Relaxed structures: BN

A uniaxial stress strained BN along [1-100]. Positive strain is tensile. The atoms and the rest of the lattice relaxed, so that the only stress is the imposed one.

BN (P-6m2), -1.5% uniaxial strain along [1-100], relaxed in r2SCAN+rVV10 (our DFT code) (doubtful):
{"group": "Amm2", "cell": {"a": 6.504, "b": 2.509, "c": 4.266}, "sites": [["B", "2a", 0, 0, 0.9966], ["B", "2b", 0.5, 0, 0.3382], ["N", "2a", 0, 0, 0.6618], ["N", "2b", 0.5, 0, 0.0034]]}

BN (P-6m2), -1.5% uniaxial strain along [1-100], relaxed in rVV10 (our DFT code):
{"group": "Amm2", "cell": {"a": 6.625, "b": 2.525, "c": 4.293}, "sites": [["B", "2a", 0, 0, 0.9988], ["B", "2b", 0.5, 0, 0.3359], ["N", "2a", 0, 0, 0.6641], ["N", "2b", 0.5, 0, 0.0012]]}

BN (P-6m2), -1.5% uniaxial strain along [1-100], relaxed in rev-vdW-DF2 (VASP):
{"group": "Amm2", "cell": {"a": 6.475, "b": 2.52, "c": 4.283}, "sites": [["B", "2a", 0, 0, 0.9964], ["B", "2b", 0.5, 0, 0.3383], ["N", "2a", 0, 0, 0.6617], ["N", "2b", 0.5, 0, 0.0036]]}

BN (P-6m2), -3% uniaxial strain along [1-100], relaxed in r2SCAN+rVV10 (our DFT code) (doubtful):
{"group": "Amm2", "cell": {"a": 6.499, "b": 2.519, "c": 4.201}, "sites": [["B", "2a", 0, 0, 0.9911], ["B", "2b", 0.5, 0, 0.3453], ["N", "2a", 0, 0, 0.6548], ["N", "2b", 0.5, 0, 0.0089]]}

BN (P-6m2), -3% uniaxial strain along [1-100], relaxed in rVV10 (our DFT code):
{"group": "Amm2", "cell": {"a": 6.62, "b": 2.535, "c": 4.228}, "sites": [["B", "2a", 0, 0, 0.9904], ["B", "2b", 0.5, 0, 0.3458], ["N", "2a", 0, 0, 0.6542], ["N", "2b", 0.5, 0, 0.0096]]}

BN (P-6m2), -3% uniaxial strain along [1-100], relaxed in rev-vdW-DF2 (VASP):
{"group": "Amm2", "cell": {"a": 6.469, "b": 2.53, "c": 4.218}, "sites": [["B", "2a", 0, 0, 0.9912], ["B", "2b", 0.5, 0, 0.3452], ["N", "2a", 0, 0, 0.6549], ["N", "2b", 0.5, 0, 0.0087]]}

BN (P-6m2), -4.5% uniaxial strain along [1-100], relaxed in r2SCAN+rVV10 (our DFT code) (doubtful):
{"group": "Amm2", "cell": {"a": 6.492, "b": 2.529, "c": 4.136}, "sites": [["B", "2a", 0, 0, 0.9862], ["B", "2b", 0.5, 0, 0.3521], ["N", "2a", 0, 0, 0.648], ["N", "2b", 0.5, 0, 0.0137]]}

BN (P-6m2), -4.5% uniaxial strain along [1-100], relaxed in rVV10 (our DFT code):
{"group": "Amm2", "cell": {"a": 6.614, "b": 2.546, "c": 4.162}, "sites": [["B", "2a", 0, 0, 0.9866], ["B", "2b", 0.5, 0, 0.3515], ["N", "2a", 0, 0, 0.6485], ["N", "2b", 0.5, 0, 0.0134]]}

BN (P-6m2), -4.5% uniaxial strain along [1-100], relaxed in rev-vdW-DF2 (VASP):
{"group": "Amm2", "cell": {"a": 6.462, "b": 2.541, "c": 4.153}, "sites": [["B", "2a", 0, 0, 0.9855], ["B", "2b", 0.5, 0, 0.3529], ["N", "2a", 0, 0, 0.6471], ["N", "2b", 0.5, 0, 0.0145]]}

BN (P-6m2), -4.5% uniaxial strain along [1-100], relaxed in LDA (CP2K):
{"group": "Amm2", "cell": {"a": 6.476, "b": 2.52, "c": 4.119}, "sites": [["B", "2a", 0, 0, 0.9868], ["B", "2b", 0.5, 0, 0.3518], ["N", "2a", 0, 0, 0.6483], ["N", "2b", 0.5, 0, 0.0132]]}

BN (P-6m2), -4.5% uniaxial strain along [1-100], other dimensions held, relaxed in r2SCAN+rVV10 (our DFT code) (doubtful):
{"group": "Amm2", "cell": {"a": 6.507, "b": 2.5, "c": 4.136}, "sites": [["B", "2a", 0, 0, 0.9896], ["B", "2b", 0.5, 0, 0.3479], ["N", "2a", 0, 0, 0.6521], ["N", "2b", 0.5, 0, 0.0104]]}

BN (P-6m2), -4.5% uniaxial strain along [1-100], other dimensions held, relaxed in rVV10 (our DFT code):
{"group": "Amm2", "cell": {"a": 6.628, "b": 2.516, "c": 4.162}, "sites": [["B", "2a", 0, 0, 0.9896], ["B", "2b", 0.5, 0, 0.3477], ["N", "2a", 0, 0, 0.6523], ["N", "2b", 0.5, 0, 0.0104]]}

BN (P-6m2), -4.5% uniaxial strain along [1-100], other dimensions held, relaxed in rev-vdW-DF2 (VASP):
{"group": "Amm2", "cell": {"a": 6.477, "b": 2.511, "c": 4.153}, "sites": [["B", "2a", 0, 0, 0.9894], ["B", "2b", 0.5, 0, 0.3481], ["N", "2a", 0, 0, 0.6519], ["N", "2b", 0.5, 0, 0.0106]]}
